Relaxed structures: Mg2Ti3O8

A uniaxial stress strained Mg2Ti3O8 along [0001]. Positive strain is tensile. Indices refer to the conventional cell of the ordered crystal (P63mc). The atoms and the rest of the lattice relaxed, so that the only stress is the imposed one.

Mg2Ti3O8 (P63mc), -1.5% uniaxial strain along [0001], relaxed in PBEsol (Quantum ESPRESSO):
{"group": "P6_3mc", "cell": {"a": 5.92, "c": 9.214}, "sites": [["Mg", "2b", "1/3", "2/3", 0.5246], ["Mg", "2b", "1/3", "2/3", 0.9136], ["O", "2a", 0, 0, 0.3538], ["O", "2b", "1/3", "2/3", 0.1305], ["O", "6c", 0.0388, 0.5194, 0.3671], ["O", "6c", 0.1634, 0.3268, 0.6454], ["Ti", "6c", 0.1627, 0.3255, 0.2445]]}

Mg2Ti3O8 (P63mc), -0.75% uniaxial strain along [0001], relaxed in PBEsol (Quantum ESPRESSO):
{"group": "P6_3mc", "cell": {"a": 5.911, "c": 9.285}, "sites": [["Mg", "2b", "1/3", "2/3", 0.5241], ["Mg", "2b", "1/3", "2/3", 0.9152], ["O", "2a", 0, 0, 0.353], ["O", "2b", "1/3", "2/3", 0.131], ["O", "6c", 0.0385, 0.5193, 0.3668], ["O", "6c", 0.1634, 0.3267, 0.6455], ["Ti", "6c", 0.1628, 0.3255, 0.2444]]}

Mg2Ti3O8 (P63mc), +0.75% uniaxial strain along [0001], relaxed in PBEsol (Quantum ESPRESSO):
{"group": "P6_3mc", "cell": {"a": 5.895, "c": 9.425}, "sites": [["Mg", "2b", "1/3", "2/3", 0.5232], ["Mg", "2b", "1/3", "2/3", 0.918], ["O", "2a", 0, 0, 0.3515], ["O", "2b", "1/3", "2/3", 0.1319], ["O", "6c", 0.038, 0.519, 0.3661], ["O", "6c", 0.1633, 0.3266, 0.6459], ["Ti", "6c", 0.1628, 0.3257, 0.2443]]}

Mg2Ti3O8 (P63mc), +1.5% uniaxial strain along [0001], relaxed in PBEsol (Quantum ESPRESSO):
{"group": "P6_3mc", "cell": {"a": 5.887, "c": 9.495}, "sites": [["Mg", "2b", "1/3", "2/3", 0.5227], ["Mg", "2b", "1/3", "2/3", 0.9193], ["O", "2a", 0, 0, 0.3507], ["O", "2b", "1/3", "2/3", 0.1323], ["O", "6c", 0.0378, 0.5189, 0.3657], ["O", "6c", 0.1633, 0.3266, 0.6461], ["Ti", "6c", 0.1629, 0.3258, 0.2443]]}

Mg2Ti3O8 (P63mc), +1.5% uniaxial strain along [0001], other dimensions held, relaxed in PBEsol (Quantum ESPRESSO):
{"group": "P6_3mc", "cell": {"a": 5.903, "c": 9.495}, "sites": [["Mg", "2b", "1/3", "2/3", 0.5228], ["Mg", "2b", "1/3", "2/3", 0.9188], ["O", "2a", 0, 0, 0.3504], ["O", "2b", "1/3", "2/3", 0.1323], ["O", "6c", 0.038, 0.519, 0.3656], ["O", "6c", 0.1632, 0.3265, 0.6464], ["Ti", "6c", 0.1629, 0.3257, 0.2443]]}
